Relaxed structures: Ca2Ni3AlSi4

One point defect at a time was put into Ca2Ni3AlSi4: Si vacancy (site 3 of 3); Ni vacancy (5-fold site). The perfect cell has 30 atoms. Its lattice was held, and the atoms relaxed.

A neutral Si vacancy (site 3 of 3) in Ca2Ni3AlSi4 (P-4m2), 30-atom cell, relaxed in r2SCAN:
29
Lattice="3.9489 3.9489 0 -7.8977 3.9489 0 0 0 9.9903" pbc="T T T"
Ni -3.949 3.949 0.035
Al -1.974 5.923 0.027
Ni -0.03 4.044 0.114
Ni -3.919 7.803 0.114
Si 1.974 3.949 1.418
Si -1.978 3.907 1.467
Si -5.92 3.991 1.467
Ca -3.959 2 2.534
Ca -3.939 5.897 2.534
Ca 0 1.974 2.663
Ni 1.974 3.949 3.744
Ni -5.914 3.94 3.805
Ni -1.984 3.958 3.805
Si -2.113 1.962 4.977
Si -3.949 3.949 5.033
Si 0.014 4.093 4.967
Si -5.784 5.935 4.977
Si -1.974 5.923 5.031
Si -3.963 7.753 4.967
Ni 0 1.974 5.773
Ni -3.969 2.005 6.305
Ni -3.929 5.893 6.305
Ca -1.903 3.939 7.42
Ca 1.974 3.949 7.376
Ca -5.995 3.959 7.42
Si -3.823 2.007 8.639
Si -4.075 5.891 8.639
Al -1.535 1.965 9.904
Al 1.535 1.984 9.904

A neutral Si vacancy (site 3 of 3) in Ca2Ni3AlSi4 (P-4m2), 30-atom cell, relaxed in PBEsol:
29
Lattice="3.9256 3.9256 0 -7.8513 3.9256 0 0 0 9.9531" pbc="T T T"
Ni -3.926 3.926 0.03
Al -1.963 5.888 0.022
Ni -0.031 4.033 0.11
Ni -3.895 7.744 0.11
Si 1.963 3.926 1.413
Si -1.976 3.874 1.464
Si -5.876 3.977 1.464
Ca -3.934 1.979 2.54
Ca -3.917 5.872 2.54
Ca 0 1.963 2.634
Ni 1.963 3.926 3.721
Ni -5.881 3.922 3.778
Ni -1.97 3.93 3.778
Si -2.045 1.95 4.961
Si -3.926 3.926 5.008
Si 0.014 4.014 4.952
Si -5.807 5.901 4.961
Si -1.963 5.888 5.003
Si -3.94 7.763 4.952
Ni 0 1.963 5.925
Ni -3.931 1.979 6.263
Ni -3.92 5.872 6.263
Ca -5.947 3.917 7.389
Ca -1.904 3.934 7.389
Ca 1.963 3.926 7.356
Si -3.793 1.999 8.594
Si -4.059 5.852 8.594
Al -1.5 1.953 9.83
Al 1.5 1.973 9.83

A neutral Ni vacancy (5-fold site) in Ca2Ni3AlSi4 (P-4m2), 30-atom cell, relaxed in r2SCAN:
29
Lattice="3.9489 3.9489 0 -7.8977 3.9489 0 0 0 9.9903" pbc="T T T"
Al -2.102 2.003 0.029
Ni -0.01 4.028 0.016
Al -5.796 5.894 0.029
Al -1.974 5.923 0.002
Ni -3.939 7.819 0.016
Si -5.919 3.936 1.503
Si 1.974 3.949 1.456
Si -1.979 3.962 1.503
Ca 0 1.974 2.485
Ca -3.967 1.994 2.608
Ca -3.931 5.903 2.608
Ni 1.974 3.949 3.749
Ni -1.944 3.916 3.821
Ni -5.953 3.982 3.821
Si -0.03 0.027 4.953
Si -1.951 1.942 4.957
Si 1.951 2.007 4.957
Si -3.949 3.949 4.997
Si 0.03 3.922 4.953
Si -1.974 5.923 4.996
Ni 0.04 5.876 6.169
Ni -3.989 5.97 6.169
Ca -1.932 3.901 7.367
Ca 1.974 3.949 7.415
Ca -5.966 3.996 7.367
Si -3.984 1.999 8.472
Si -3.914 5.899 8.472
Si 0 1.974 8.797
Ni -3.949 3.949 9.98

A neutral Ni vacancy (5-fold site) in Ca2Ni3AlSi4 (P-4m2), 30-atom cell, relaxed in PBEsol:
29
Lattice="3.9256 3.9256 0 -7.8513 3.9256 0 0 0 9.9531" pbc="T T T"
Al -2.065 1.978 0.021
Ni -0.003 3.988 0.01
Al -5.786 5.873 0.021
Ni -3.922 7.788 0.01
Si -5.884 3.916 1.499
Si -1.967 3.936 1.499
Si 1.963 3.926 1.479
Ca 0 1.963 2.478
Ca -3.938 1.977 2.603
Ca -3.913 5.874 2.603
Ni -1.941 3.901 3.791
Ni 1.963 3.926 3.765
Ni -5.911 3.95 3.791
Si -0.011 0.065 4.959
Si -1.901 1.95 4.964
Si 1.901 1.975 4.964
Si -3.926 3.926 4.979
Si 0.011 3.86 4.959
Si -1.963 5.888 4.977
Ni 0.047 5.835 6.14
Ni -3.973 5.942 6.14
Ca -1.934 3.893 7.347
Ca -5.917 3.959 7.347
Ca 1.963 3.926 7.381
Si -3.953 1.981 8.43
Si -3.898 5.87 8.43
Si 0 1.963 8.685
Ni -3.926 3.926 9.94
Al -1.963 5.888 9.95
